Relaxed structures from a DFT study of interstitial Ag in Si2ON2 (Cmc21)

They can include metastable forms and reference structures, such as a clean host or a free molecule. Learned potentials proposed many of the starting structures, and made any amorphous part.

A periodic cell (AgN32O16Si32, charge -3), relaxed in r2SCAN:
81
Lattice="8.8846 -5.5009 0 -8.8846 -5.5009 0 0 -5.5009 -9.712" pbc="T T T"
Si -1.589 -10.293 -9.709
O -0.02 -9.866 -9.665
Si -2.823 -7.525 -9.701
O -0.022 -15.419 -9.539
O -4.44 -12.664 -9.517
O 4.484 -12.681 -9.514
N -2.507 -14.509 -8.971
N 2.456 -14.393 -8.98
N -1.915 -11.793 -8.958
N 6.959 -11.763 -8.955
N -6.901 -11.651 -8.969
N 2.066 -11.618 -8.981
N -2.472 -9.027 -8.939
N 2.404 -8.882 -8.949
Si -1.392 -12.083 -7.257
Si 1.634 -11.677 -7.319
O 0.09 -11.242 -7.306
Si -2.854 -9.193 -7.265
Si -6.053 -9.051 -7.29
Si 5.99 -9.137 -7.272
Si 2.896 -9.037 -7.295
Si -1.576 -6.371 -7.261
Si 1.615 -6.279 -7.279
O 4.418 -9.521 -7.246
O -4.468 -9.297 -7.095
O 0.032 -6.638 -7.083
N 2.455 -13.009 -6.562
N 6.038 -7.569 -6.558
N -2.107 -10.495 -6.492
N 6.823 -10.429 -6.493
N -6.896 -10.309 -6.527
N -2.418 -7.679 -6.525
N 2.545 -7.532 -6.531
Ag -0.146 -14.057 -6.399
N 2.153 -10.286 -6.44
Si -1.622 -10.27 -4.896
Si 1.573 -10.155 -4.86
Si -2.834 -7.465 -4.869
Si 5.913 -7.49 -4.867
Si -6.04 -7.425 -4.88
Si 2.808 -7.361 -4.832
Si -1.309 -4.639 -4.776
Si 1.176 -4.569 -4.792
O -0.029 -9.931 -4.674
O -4.438 -7.184 -4.664
O 4.37 -7.124 -4.434
N -1.991 -11.763 -4.098
N 1.983 -11.651 -4.093
N -2.486 -8.992 -4.108
N 6.373 -8.987 -4.111
N -6.508 -8.896 -4.124
N 2.398 -8.877 -4.079
N -1.902 -6.242 -4.122
N 1.83 -6.149 -4.144
O -0.063 -4.55 -3.552
Si -2.884 -9.124 -2.453
Si 1.494 -6.285 -2.465
Si 2.824 -3.568 -2.485
Si 2.84 -9.03 -2.44
Si -1.558 -6.371 -2.447
Si 7.287 -6.392 -2.444
Si -7.309 -6.308 -2.441
Si -2.872 -3.646 -2.449
O -4.478 -9.385 -2.268
O -0.001 -12.113 -2.207
O 4.41 -9.368 -2.214
O -0.014 -6.761 -2.055
N -2.021 -10.402 -1.672
N 1.95 -10.301 -1.681
N 6.447 -7.664 -1.656
N -6.407 -7.56 -1.685
N -2.49 -7.641 -1.69
N 2.486 -7.522 -1.696
N 1.99 -4.822 -1.682
N -2.078 -4.933 -1.642
Si -2.849 -7.489 -0.007
Si 2.89 -7.399 -0.035
Si -7.315 -4.656 -0.014
Si 1.567 -4.655 -0.04
Si 7.278 -4.744 -0.007
Si 2.859 -1.916 -0.016

A periodic cell (AgN64O32Si64, charge -3), relaxed in r2SCAN:
161
Lattice="-8.8846 0 9.712 8.8846 0 9.712 -8.8846 11.0019 0" pbc="T T T"
N -6.387 7.593 0.743
Si -2.864 1.807 2.445
Si -1.587 4.609 2.445
Si -6.04 7.435 2.44
Si -7.208 10.332 2.395
O -8.747 10.755 2.415
Si -10.239 9.932 2.467
O -4.445 7.156 2.667
N -2.048 0.544 3.21
N -2.497 3.358 3.191
N -6.883 6.181 3.198
N -6.392 8.992 3.15
N 2.227 0.722 3.268
Ag -9.032 7.951 3.328
Si -1.581 0.759 4.812
Si 1.608 0.854 4.847
Si -6.057 9.072 4.846
Si -2.889 3.523 4.855
Si -6.058 3.637 4.853
Si -1.609 6.288 4.868
Si -7.698 6.427 4.934
Si -2.885 9.052 4.862
O 0.009 1.127 5.034
O -4.458 3.889 5.096
O -4.461 9.363 5.082
N -2.483 2.028 5.614
N -6.396 2.092 5.593
N 2.478 2.119 5.637
N -7.026 4.838 5.583
N -1.966 4.778 5.615
N -2.519 7.54 5.614
N -6.484 7.592 5.599
N -10.851 10.273 5.608
N -6.916 10.354 5.621
O -8.916 6.481 6.179
Si -6.064 7.428 7.248
Si -2.861 1.889 7.275
Si 2.866 1.944 7.293
Si -6.014 1.959 7.261
Si -10.414 4.662 7.281
Si -7.371 4.707 7.258
Si -1.583 4.651 7.287
Si 1.576 4.69 7.289
Si -11.742 7.384 7.261
Si -2.899 7.402 7.291
Si -10.463 10.129 7.262
Si -1.59 10.146 7.302
Si -7.309 10.185 7.278
O -4.443 1.61 7.513
O 4.432 1.603 7.531
O 0.001 4.356 7.514
O -4.479 7.112 7.482
O -8.88 9.878 7.528
O -8.882 4.254 7.685
N -1.962 0.636 8.039
N -6.919 0.705 8.012
N 1.946 0.696 8.042
N -2.478 3.394 8.041
N -6.376 3.467 8.014
N 2.504 3.455 8.049
N -1.983 6.149 8.045
N 1.936 6.202 8.037
N -6.399 8.941 8.04
N -10.918 6.115 8.082
N -6.904 6.172 8.063
N -11.34 8.88 8.053
N -2.498 8.892 8.05
Si -1.565 0.789 9.7
Si 1.583 0.832 9.713
Si 7.326 0.753 9.733
Si -7.297 0.861 9.687
Si 6.034 3.516 9.718
Si -6.015 3.606 9.687
Si -2.85 3.555 9.714
Si 2.875 3.594 9.724
Si -10.479 6.27 9.716
Si -7.322 6.333 9.702
Si -1.609 6.313 9.731
Si 1.565 6.349 9.714
Si -11.712 9.031 9.712
Si -2.857 9.048 9.749
Si -14.863 9.091 9.697
Si -6.016 9.081 9.706
O -8.876 1.181 9.809
O 0.004 1.125 9.945
O -4.429 3.882 9.938
O -8.905 6.612 9.937
O -0.022 6.64 9.917
O -13.281 9.362 9.935
O -4.444 9.387 9.934
O 4.458 3.864 9.963
N -15.693 10.387 10.432
N -2.453 2.046 10.457
N 6.394 2.005 10.479
N -6.393 2.11 10.472
N 2.476 2.086 10.468
N -10.828 4.765 10.489
N -6.93 4.838 10.478
N -1.936 4.789 10.469
N 1.956 4.84 10.458
N -11.362 7.531 10.489
N -2.57 7.513 10.48
N -6.454 7.602 10.476
N -1.885 10.243 10.468
N -10.8 10.283 10.475
N -6.919 10.335 10.476
Si -2.786 1.926 12.136
Si 2.855 1.944 12.143
Si -5.936 1.991 12.136
Si -7.324 4.685 12.143
Si 1.589 4.727 12.15
Si -6.061 7.417 12.139
Si -10.432 10.141 12.149
Si -7.286 10.178 12.148
Si -1.582 4.705 12.166
Si -11.751 7.399 12.151
Si -2.974 7.378 12.187
O -4.364 1.681 12.316
O 0.009 4.397 12.345
O -4.545 6.918 12.316
O 4.415 1.601 12.36
O -8.887 4.309 12.398
O -8.856 9.817 12.385
N -1.921 0.647 12.899
N 1.923 0.697 12.894
N -2.418 3.397 12.914
N 2.483 3.447 12.888
N -6.346 3.488 12.9
N -10.853 6.132 12.907
N -2.072 6.125 12.944
N -7.043 6.216 12.894
N -11.35 8.902 12.91
N -6.354 8.943 12.91
N -2.887 8.955 12.858
Si -1.586 0.807 14.583
Si 1.562 0.847 14.57
Si -5.985 3.607 14.579
Si -2.816 3.596 14.578
Si -7.351 6.336 14.575
Si -2.939 9.029 14.552
Si -6.019 9.088 14.594
Si -1.275 6.397 14.659
O -0.016 1.15 14.823
O -4.408 3.906 14.811
O -8.926 6.623 14.847
O -4.485 9.382 15.004
N -2.517 2.043 15.324
N -6.928 4.841 15.329
N -1.861 4.789 15.32
N -2.49 7.54 15.321
N -6.439 7.58 15.326
N -10.839 10.29 15.33
N -6.971 10.332 15.313
Si -2.868 1.905 17.005
Si -6.02 7.44 16.99
Si -7.314 10.197 16.993
O -4.453 7.119 17.226
O -8.886 9.857 17.237
N -6.385 8.952 17.741
N -1.984 0.638 17.761
N -2.487 3.402 17.754

A periodic cell (AgN32O16Si32, charge -3), relaxed in r2SCAN:
81
Lattice="8.8846 -5.5009 0 -8.8846 -5.5009 0 0 -5.5009 -9.712" pbc="T T T"
Ag -4.373 -10.615 -9.656
Si 2.733 -7.619 -9.699
O 0.054 -15.366 -9.547
O -4.588 -13.436 -9.487
O 4.526 -12.73 -9.484
Si 1.115 -10.287 -9.522
N -1.666 -11.743 -9.068
N 2.57 -14.49 -8.98
N -2.378 -14.298 -9.004
N 1.945 -11.782 -8.977
N -6.958 -11.747 -8.975
N 6.962 -11.61 -8.997
N -2.192 -8.894 -8.978
N 2.092 -8.98 -8.861
O 0.215 -10.571 -7.909
Si -1.252 -11.726 -7.393
Si 6.037 -8.946 -7.387
Si 1.435 -11.77 -7.296
Si -2.728 -9.069 -7.337
Si 2.834 -9.129 -7.307
Si -5.944 -9.05 -7.287
Si 1.604 -6.345 -7.293
Si -1.566 -6.247 -7.322
O 4.452 -9.337 -7.177
O -4.339 -9.3 -7.117
O 0.012 -6.545 -7.034
O 0.052 -12.515 -6.693
N 2.534 -13.07 -6.561
N -2.479 -12.951 -6.625
N 6.914 -10.248 -6.584
N -2.438 -7.531 -6.572
N -6.819 -10.351 -6.544
N -1.929 -10.32 -6.517
N 2.477 -7.604 -6.521
N 2.181 -10.424 -6.411
Si 6.065 -7.366 -4.966
Si -1.542 -10.152 -4.881
Si -6.007 -7.442 -4.898
Si -2.846 -7.402 -4.906
Si 2.894 -7.433 -4.868
Si 1.618 -4.689 -4.884
Si -1.557 -4.632 -4.929
Si 1.642 -10.209 -4.843
O 4.472 -7.115 -4.658
O 0.035 -4.394 -4.709
O 0.053 -9.878 -4.644
O -4.425 -7.124 -4.648
N 6.468 -8.862 -4.163
N -1.951 -6.136 -4.167
N 1.99 -11.712 -4.072
N -1.952 -11.639 -4.112
N -6.401 -8.94 -4.107
N -2.452 -8.894 -4.128
N 2.503 -8.924 -4.092
N 1.987 -6.187 -4.099
Si -2.909 -9.021 -2.454
Si -1.583 -6.323 -2.484
Si -2.774 -3.54 -2.49
Si 2.911 -9.071 -2.447
Si -7.292 -6.35 -2.427
Si 1.569 -6.329 -2.415
Si 7.307 -6.258 -2.45
Si 2.8 -3.653 -2.407
O -4.476 -9.447 -2.297
O 4.511 -9.328 -2.324
O -0.01 -6.743 -2.286
O -0.002 -12.065 -2.198
N -1.824 -4.768 -1.774
N -1.956 -10.256 -1.7
N 2.009 -10.336 -1.695
N -6.485 -7.643 -1.669
N 2.527 -7.582 -1.68
N -2.582 -7.502 -1.746
N 6.442 -7.538 -1.7
N 1.862 -4.852 -1.627
Si -1.239 -4.706 -0.093
Si 2.915 -7.437 -0.005
Si -3.074 -7.167 -0.041
Si -7.265 -4.717 -0.02
Si 7.323 -4.558 -0.027
Si -2.752 -1.929 -0.015

A periodic cell (AgN32O16Si32, charge -3), relaxed in r2SCAN:
81
Lattice="8.8846 -5.5009 0 -8.8846 -5.5009 0 0 -5.5009 -9.712" pbc="T T T"
Si 2.822 -12.968 -9.698
Si -1.547 -10.156 -9.711
Si -2.864 -7.465 -9.699
O -0.1 -15.422 -9.585
O 0.054 -9.935 -9.581
O 4.421 -12.747 -9.52
O -4.469 -12.482 -9.33
N -6.995 -11.665 -8.963
N -1.944 -11.667 -8.962
N -2.474 -14.37 -8.922
N 2.26 -14.366 -8.904
N 2.034 -11.636 -8.948
N 6.812 -11.637 -8.949
N -2.302 -8.865 -8.905
N 2.421 -8.866 -8.922
O -4.465 -9.612 -7.982
Si -1.532 -11.806 -7.3
Si 1.629 -11.841 -7.296
Si 2.828 -9.034 -7.283
Si 6.006 -9.035 -7.283
Si -1.675 -6.341 -7.295
Si 1.483 -6.304 -7.299
Si -5.897 -9.161 -7.24
Si -3.032 -9.159 -7.247
O 0.044 -12.173 -7.081
O -0.091 -6.677 -7.079
O 4.417 -9.304 -7.037
N 2.571 -13.066 -6.544
N -2.47 -13.041 -6.515
N -7.074 -10.298 -6.547
N -1.865 -10.3 -6.547
N 1.962 -10.315 -6.527
N 6.873 -10.316 -6.528
N -2.62 -7.565 -6.546
N 2.422 -7.538 -6.516
Ag -4.467 -9.881 -5.096
Si 1.584 -10.184 -4.857
Si 2.822 -7.402 -4.856
Si 6.014 -7.405 -4.856
Si -1.634 -4.687 -4.858
Si -1.573 -10.122 -4.842
Si -6.016 -7.454 -4.845
Si -2.92 -7.454 -4.846
Si 1.523 -4.619 -4.841
O 0.02 -9.872 -4.617
O 4.418 -7.121 -4.626
O -0.07 -4.374 -4.618
O -4.468 -7.009 -4.511
N -1.975 -11.656 -4.102
N 1.947 -11.671 -4.103
N 2.477 -8.915 -4.101
N 6.359 -8.919 -4.103
N -1.996 -6.173 -4.104
N 1.926 -6.154 -4.102
N -6.564 -8.856 -4.016
N -2.374 -8.859 -4.017
Si -3.264 -9.097 -2.35
Si 2.834 -9.068 -2.422
Si -7.31 -6.346 -2.429
Si -1.626 -6.35 -2.429
Si 1.57 -6.276 -2.42
Si 7.265 -6.277 -2.419
Si -2.881 -3.569 -2.423
Si 3.214 -3.594 -2.349
O -0.031 -12.084 -2.197
O 4.419 -9.368 -2.203
O -0.021 -6.586 -2.198
N -2.113 -10.318 -1.684
N 1.93 -10.313 -1.674
N 2.444 -7.567 -1.674
N 6.396 -7.572 -1.673
N -6.351 -7.539 -1.673
N -2.586 -7.543 -1.671
N -1.978 -4.814 -1.673
N 2.062 -4.815 -1.684
O 4.417 -3.724 -1.089
Si -2.936 -7.394 -0.001
Si 1.65 -4.656 -0.035
Si 7.189 -4.655 -0.036
Si -7.384 -4.649 0
Si 2.881 -1.89 -0.002

A periodic cell (AgN64O32Si64, charge -2, atomic moments summing to 0.5 μB), relaxed in r2SCAN:
161
Lattice="-8.8846 0 9.712 8.8846 0 9.712 -8.8846 11.0019 0" pbc="T T T"
Si -2.887 3.566 0.006
N -6.382 7.554 0.742
Si -1.615 4.634 2.436
Si -6.028 7.403 2.421
Si -7.337 10.165 2.432
Si -10.495 10.255 2.44
Si -3.289 1.929 2.471
O -4.445 7.111 2.662
O -8.92 9.9 2.688
N -2.018 0.749 3.191
N 1.949 0.665 3.188
N -2.577 3.454 3.187
N -6.949 6.169 3.155
N -6.416 8.915 3.174
O -4.637 2.01 3.976
Si -1.601 0.866 4.841
Si -5.78 3.39 4.753
Si -7.269 6.23 4.844
Si -1.565 6.317 4.847
Si -6.035 9.046 4.847
Si 1.564 0.807 4.858
Si -2.897 3.585 4.863
Si -11.748 9.083 4.868
O -0.005 1.123 5.089
O -8.852 6.599 5.094
O -4.459 9.384 5.084
O -4.387 4.085 5.323
N 2.493 2.048 5.614
N -6.875 4.735 5.557
N -1.889 4.813 5.602
N -6.381 7.53 5.589
N -2.499 7.562 5.599
N -10.858 10.344 5.616
N -6.951 10.294 5.607
N -6.49 2.073 5.683
N -2.433 2.114 5.662
Si -7.274 4.624 7.208
Si -6.033 1.912 7.294
Si -2.871 1.938 7.294
Si 2.866 1.905 7.294
Si -1.568 4.668 7.277
Si 1.574 4.654 7.293
Si -11.739 7.419 7.281
Si -6.021 7.387 7.26
Si -2.866 7.414 7.27
Si -10.475 10.191 7.283
Si -7.33 10.163 7.28
Si -1.569 10.181 7.283
O -4.445 1.601 7.526
O 4.444 1.59 7.516
O -8.865 4.344 7.49
O -4.44 7.107 7.522
O -8.905 9.849 7.517
O 0.002 4.347 7.553
N 1.946 0.657 8.041
N 2.49 3.412 8.035
N -6.927 6.139 8.018
N -10.819 6.178 8.035
N -1.944 6.181 8.037
N 1.952 6.17 8.034
N -11.39 8.935 8.037
N -6.428 8.894 8.016
N -2.478 8.92 8.025
N -6.936 0.655 8.063
N -1.95 0.688 8.055
N -6.393 3.411 8.065
N -2.501 3.445 8.059
Si -7.336 0.811 9.721
Si -1.555 0.831 9.719
Si 1.614 0.842 9.738
Si 7.269 0.869 9.74
Si 2.877 3.542 9.728
Si -6.025 3.558 9.721
Si -2.874 3.579 9.725
Si -10.462 6.313 9.714
Si -7.318 6.289 9.685
Si -1.565 6.323 9.707
Si 1.578 6.301 9.71
Si -6.057 9.04 9.682
Si -14.908 9.068 9.711
Si -11.757 9.082 9.711
Si -2.847 9.065 9.69
O 4.436 3.991 9.863
O -8.885 6.638 9.937
O 0.005 6.654 9.942
O -4.453 9.314 9.854
O -8.903 1.143 9.967
O 0.018 1.144 9.958
O -4.45 3.883 9.986
O -13.333 9.403 9.956
N 1.919 4.793 10.447
N -6.965 10.284 10.449
N -6.397 2.047 10.478
N 2.566 2.041 10.467
N -2.487 2.07 10.478
N 6.338 2.082 10.476
N -10.835 4.815 10.466
N -6.956 4.796 10.474
N -1.954 4.826 10.476
N -6.403 7.537 10.455
N -11.381 7.571 10.46
N -2.481 7.568 10.469
N -15.847 10.298 10.472
N -10.831 10.322 10.47
N -1.952 10.318 10.455
Ag -4.455 10.643 11.996
Si -6.023 1.91 12.147
Si -2.871 1.924 12.146
Si 1.589 4.628 12.135
Si -7.339 4.654 12.143
Si -1.569 4.674 12.146
Si -11.752 7.416 12.136
Si -6.033 7.405 12.128
Si -2.862 7.425 12.139
Si -10.457 10.172 12.142
Si -7.316 10.22 12.146
Si 3.241 1.89 12.21
O -4.446 1.602 12.386
O -8.908 4.336 12.389
O -0.006 4.354 12.382
O -4.446 7.114 12.36
O -8.888 9.849 12.386
N 2.542 3.441 12.835
N -1.957 0.676 12.897
N 1.939 0.713 12.888
N -6.404 3.418 12.9
N -2.507 3.437 12.899
N -10.82 6.185 12.886
N -6.941 6.163 12.896
N -1.945 6.188 12.9
N -11.386 8.93 12.89
N -6.402 8.92 12.889
N -2.506 8.946 12.895
Si -1.583 0.82 14.57
Si 1.573 0.837 14.553
Si -6.028 3.558 14.573
Si -2.876 3.575 14.574
Si -7.317 6.313 14.57
Si -1.543 6.32 14.571
Si -11.765 9.071 14.562
Si -6.032 9.066 14.572
O -0.017 1.108 14.817
O -4.454 3.893 14.81
O -8.879 6.675 14.803
O -4.449 9.35 14.823
N -2.505 2.064 15.324
N -6.955 4.801 15.324
N -1.956 4.819 15.323
N -6.386 7.548 15.319
N -2.458 7.575 15.325
N -10.853 10.315 15.325
N -6.946 10.305 15.323
Si -2.866 1.924 17.005
Si -1.555 4.662 16.993
Si -6.01 7.409 16.992
Si -7.309 10.167 16.994
O -4.432 7.094 17.22
O -8.884 9.841 17.234
N -2.486 3.432 17.745
N -6.386 8.917 17.748
N -1.943 0.679 17.755

A periodic cell (AgN32O16Si32, charge -2, atomic moments summing to 0.5 μB), relaxed in r2SCAN:
81
Lattice="8.8846 -5.5009 0 -8.8846 -5.5009 0 0 -5.5009 -9.712" pbc="T T T"
Si -2.861 -12.913 -9.708
Si 2.861 -12.909 -9.708
Si -1.596 -10.205 -9.708
Si 1.594 -10.202 -9.709
O -4.453 -12.662 -9.531
O 4.453 -12.662 -9.531
O -0.002 -9.898 -9.531
O -0.003 -15.665 -9.433
Ag 0.002 -13.101 -9.064
N -2.544 -14.468 -8.979
N 2.544 -14.466 -8.979
N -6.871 -11.691 -8.954
N 6.87 -11.693 -8.955
N -2.468 -8.927 -8.96
N 2.461 -8.923 -8.959
N -2.101 -11.617 -8.915
N 2.108 -11.61 -8.915
Si -6.014 -9.056 -7.29
Si -2.84 -9.122 -7.289
Si 2.835 -9.122 -7.289
Si 6.009 -9.059 -7.291
Si -1.589 -6.341 -7.304
Si 1.585 -6.339 -7.304
Si -1.238 -11.887 -7.21
Si 1.237 -11.883 -7.217
O -0.002 -6.645 -7.092
O -4.435 -9.374 -7.028
O 4.429 -9.378 -7.035
N -2.426 -13.082 -6.549
N 2.418 -13.077 -6.549
N -6.924 -10.332 -6.548
N -1.885 -10.319 -6.544
N 1.88 -10.322 -6.541
N 6.918 -10.334 -6.548
N -2.481 -7.588 -6.541
N 2.477 -7.588 -6.541
O -0.007 -12.009 -5.991
Si -1.527 -10.191 -4.878
Si 1.53 -10.185 -4.874
Si -6.055 -7.418 -4.899
Si -2.885 -7.449 -4.882
Si 2.883 -7.446 -4.883
Si 6.053 -7.418 -4.899
Si -1.586 -4.686 -4.882
Si 1.581 -4.683 -4.881
O -4.464 -7.147 -4.671
O 4.462 -7.144 -4.674
O -0.003 -4.42 -4.637
O 0.001 -9.77 -4.474
N -2.005 -11.657 -4.082
N 2.002 -11.655 -4.084
N -6.424 -8.924 -4.114
N -2.494 -8.942 -4.117
N 2.494 -8.938 -4.115
N 6.419 -8.927 -4.114
N -2 -6.181 -4.122
N 1.998 -6.178 -4.121
Si -2.873 -9.075 -2.45
Si -1.589 -6.331 -2.458
Si 1.588 -6.328 -2.458
Si 2.87 -9.075 -2.448
Si -7.305 -6.318 -2.445
Si 7.301 -6.321 -2.444
Si -2.854 -3.578 -2.448
Si 2.85 -3.574 -2.449
O -0.001 -6.636 -2.317
O -0.001 -12.132 -2.227
O -4.455 -9.39 -2.221
O 4.451 -9.395 -2.218
N -1.964 -10.321 -1.677
N 1.957 -10.318 -1.675
N -6.418 -7.578 -1.68
N -2.505 -7.566 -1.692
N 2.505 -7.563 -1.693
N 6.415 -7.582 -1.681
N -1.948 -4.827 -1.691
N 1.945 -4.823 -1.692
Si -7.286 -4.699 -0.002
Si 7.28 -4.702 -0.005
Si -2.866 -1.95 -0.013
Si 2.865 -1.948 -0.012

A periodic cell (AgN32O16Si32, atomic moments summing to 0.6 μB), relaxed in r2SCAN:
81
Lattice="8.8846 -5.5009 0 -8.8846 -5.5009 0 0 -5.5009 -9.712" pbc="T T T"
Si -1.568 -10.18 -9.707
Si 1.572 -10.18 -9.707
O -4.453 -12.586 -9.47
O 4.458 -12.586 -9.469
O 0.002 -9.854 -9.452
N -2.531 -14.458 -8.981
N 2.535 -14.458 -8.981
N -6.961 -11.682 -8.957
N -1.942 -11.694 -8.954
N 1.946 -11.694 -8.953
N 6.966 -11.682 -8.957
N -2.492 -8.933 -8.959
N 2.497 -8.933 -8.959
Ag 0.003 -14.411 -7.328
Si -1.586 -11.802 -7.275
Si 1.591 -11.802 -7.275
Si -6.013 -9.075 -7.293
Si -2.88 -9.07 -7.288
Si 2.884 -9.07 -7.288
Si 6.018 -9.076 -7.293
Si -1.573 -6.337 -7.279
Si 1.579 -6.337 -7.279
O -4.446 -9.387 -7.048
O 4.451 -9.387 -7.048
O 0.003 -6.647 -7.007
O 0.003 -11.922 -6.924
N -2.508 -13.06 -6.534
N 2.513 -13.06 -6.534
N -6.876 -10.351 -6.495
N 6.881 -10.351 -6.496
N -1.995 -10.31 -6.519
N 2 -10.309 -6.519
N -2.499 -7.57 -6.527
N 2.505 -7.57 -6.526
Si -1.573 -10.17 -4.863
Si 1.577 -10.171 -4.863
Si -6.017 -7.425 -4.855
Si -2.876 -7.431 -4.853
Si 2.881 -7.431 -4.853
Si 6.022 -7.425 -4.855
Si -1.585 -4.697 -4.831
Si 1.589 -4.697 -4.831
O 0.002 -9.832 -4.635
O -4.447 -7.11 -4.597
O 4.451 -7.11 -4.597
O 0.002 -4.414 -4.593
N -1.933 -11.688 -4.114
N 1.938 -11.687 -4.113
N -6.406 -8.93 -4.096
N -2.503 -8.938 -4.101
N 2.507 -8.938 -4.101
N 6.411 -8.93 -4.096
N -1.954 -6.2 -4.083
N 1.959 -6.199 -4.084
Si -2.896 -9.085 -2.437
Si 2.901 -9.084 -2.437
Si -7.305 -6.329 -2.441
Si -1.568 -6.349 -2.417
Si 1.574 -6.349 -2.417
Si 7.31 -6.329 -2.442
Si -2.842 -3.582 -2.423
Si 2.847 -3.582 -2.424
O 0.003 -12.119 -2.189
O -4.467 -9.396 -2.191
O 4.472 -9.396 -2.191
O 0.003 -6.682 -2.175
N -2.014 -10.348 -1.692
N 2.019 -10.347 -1.691
N -6.41 -7.579 -1.67
N -2.505 -7.581 -1.671
N 2.512 -7.581 -1.671
N 6.415 -7.579 -1.67
N -1.93 -4.832 -1.668
N 1.935 -4.831 -1.668
O 0.002 -9.85 -0.015
Si -2.882 -7.429 -0.003
Si 2.887 -7.428 -0.002
Si -7.29 -4.68 -0.042
Si 7.294 -4.68 -0.042
Si -2.854 -1.921 -0.003
Si 2.858 -1.921 -0.003

A periodic cell (AgN32O16Si32, charge +1), relaxed in HSE06:
81
Lattice="8.8846 -5.5009 0 -8.8846 -5.5009 0 0 -5.5009 -9.712" pbc="T T T"
Ag 0.002 -13.032 -9.644
O 0.003 -15.352 -9.483
O -4.456 -12.586 -9.465
O 4.461 -12.586 -9.463
O 0.003 -9.861 -9.473
N -2.492 -14.436 -8.963
N 2.497 -14.435 -8.963
N -6.947 -11.695 -8.954
N -1.923 -11.701 -8.963
N 1.928 -11.701 -8.963
N 6.952 -11.697 -8.955
N -2.5 -8.94 -8.957
N 2.506 -8.939 -8.958
Si -1.584 -11.819 -7.257
Si 1.588 -11.818 -7.257
Si -6.013 -9.082 -7.281
Si -2.875 -9.075 -7.282
Si 2.88 -9.074 -7.283
Si 6.018 -9.083 -7.282
Si -1.566 -6.334 -7.278
Si 1.571 -6.334 -7.277
O 0.002 -12.138 -7.04
O -4.444 -9.405 -7.05
O 4.449 -9.405 -7.05
O 0.002 -6.659 -7.034
N -2.495 -13.073 -6.529
N 2.5 -13.071 -6.53
N -6.946 -10.318 -6.537
N -1.951 -10.314 -6.525
N 1.956 -10.313 -6.526
N 6.95 -10.318 -6.536
N -2.501 -7.569 -6.531
N 2.507 -7.569 -6.532
Si -1.569 -10.166 -4.852
Si 1.574 -10.165 -4.853
Si -6.012 -7.419 -4.854
Si -2.876 -7.42 -4.862
Si 2.881 -7.42 -4.862
Si 6.017 -7.42 -4.853
Si -1.567 -4.666 -4.863
Si 1.573 -4.665 -4.864
O 0.003 -9.844 -4.617
O -4.443 -7.097 -4.611
O 4.448 -7.098 -4.61
O 0.003 -4.352 -4.611
N -1.941 -11.679 -4.105
N 1.945 -11.678 -4.105
N -6.387 -8.929 -4.104
N -2.495 -8.926 -4.101
N 2.499 -8.925 -4.101
N 6.393 -8.929 -4.104
N -1.952 -6.175 -4.112
N 1.958 -6.174 -4.113
Si -1.589 -6.321 -2.452
Si 1.594 -6.32 -2.453
Si -2.874 -9.084 -2.437
Si 2.879 -9.084 -2.437
Si -7.313 -6.333 -2.436
Si 7.317 -6.333 -2.436
Si -2.867 -3.576 -2.435
Si 2.872 -3.575 -2.435
O 0.002 -12.144 -2.182
O -4.443 -9.394 -2.178
O 4.448 -9.396 -2.18
O 0.003 -6.658 -2.213
N -1.952 -10.326 -1.675
N 1.955 -10.325 -1.677
N -6.394 -7.575 -1.674
N -2.488 -7.573 -1.672
N 2.494 -7.571 -1.672
N 6.398 -7.575 -1.674
N -1.945 -4.824 -1.675
N 1.95 -4.824 -1.676
Si -2.905 -7.43 -0.008
Si 2.91 -7.429 -0.008
Si -7.284 -4.701 -0.008
Si -1.574 -4.659 -0.008
Si 1.58 -4.658 -0.008
Si 7.289 -4.702 -0.007
Si -2.855 -1.929 -0.005
Si 2.86 -1.928 -0.005

A periodic cell (AgN32O16Si32, net moment 1 μB), relaxed in HSE06:
81
Lattice="8.8846 -5.5009 0 -8.8846 -5.5009 0 0 -5.5009 -9.712" pbc="T T T"
Si -7.293 -10.198 -9.706
Si -1.572 -10.168 -9.708
Si 1.577 -10.169 -9.708
Si 7.297 -10.197 -9.705
O -4.43 -12.626 -9.481
O 4.436 -12.627 -9.48
O 0.003 -15.594 -9.363
O 0.003 -9.861 -9.44
N -2.509 -14.444 -8.956
N 2.513 -14.445 -8.957
N -2.494 -8.931 -8.953
N 2.499 -8.931 -8.955
N -6.881 -11.687 -8.946
N 6.885 -11.688 -8.948
N -2.014 -11.648 -8.92
N 2.019 -11.648 -8.919
Si -1.584 -11.806 -7.26
Si 1.589 -11.807 -7.259
Si -6.015 -9.078 -7.28
Si -2.873 -9.072 -7.281
Si 2.878 -9.071 -7.282
Si 6.02 -9.078 -7.28
Si -1.573 -6.332 -7.292
Si 1.578 -6.334 -7.291
O 0.002 -6.663 -7.068
O 0.002 -12.082 -7.024
O -4.444 -9.387 -7.03
O 4.449 -9.387 -7.03
N -2.47 -13.076 -6.521
N 2.475 -13.076 -6.52
N -6.943 -10.32 -6.54
N -1.959 -10.307 -6.509
N 1.964 -10.307 -6.51
N 6.948 -10.319 -6.539
N -2.498 -7.567 -6.527
N 2.503 -7.568 -6.526
Si -6.036 -7.419 -4.851
Si -2.893 -7.418 -4.864
Si 2.898 -7.418 -4.863
Si 6.041 -7.419 -4.851
Si -1.575 -4.672 -4.868
Si 1.58 -4.673 -4.869
Si -1.57 -10.154 -4.845
Si 1.575 -10.155 -4.845
O 0.003 -9.829 -4.611
O -4.465 -7.114 -4.624
O 4.47 -7.113 -4.624
O 0.003 -4.39 -4.623
N -1.934 -11.67 -4.096
N 1.938 -11.67 -4.095
N -6.413 -8.921 -4.097
N -2.501 -8.919 -4.095
N 2.505 -8.919 -4.097
N 6.418 -8.92 -4.096
N -2.015 -6.154 -4.115
N 2.019 -6.153 -4.114
Si -1.589 -6.319 -2.465
Si 1.595 -6.32 -2.464
Si -2.881 -9.076 -2.428
Si 2.886 -9.076 -2.43
O 0.002 -6.638 -2.444
Si -7.311 -6.326 -2.423
Si 7.316 -6.326 -2.424
Si -2.855 -3.578 -2.431
Si 2.86 -3.578 -2.431
O 0.002 -12.146 -2.175
O -4.453 -9.411 -2.191
O 4.457 -9.41 -2.191
N -1.947 -10.317 -1.669
N 1.953 -10.317 -1.67
N -6.39 -7.573 -1.67
N 6.395 -7.572 -1.671
N -2.53 -7.548 -1.699
N 2.535 -7.549 -1.698
N -1.926 -4.819 -1.671
N 1.931 -4.82 -1.671
Ag 0.002 -7.596 -0.04
Si -2.863 -7.428 -0.011
Si 2.867 -7.428 -0.009
Si -2.881 -1.931 -0.002
Si 2.886 -1.931 -0.001
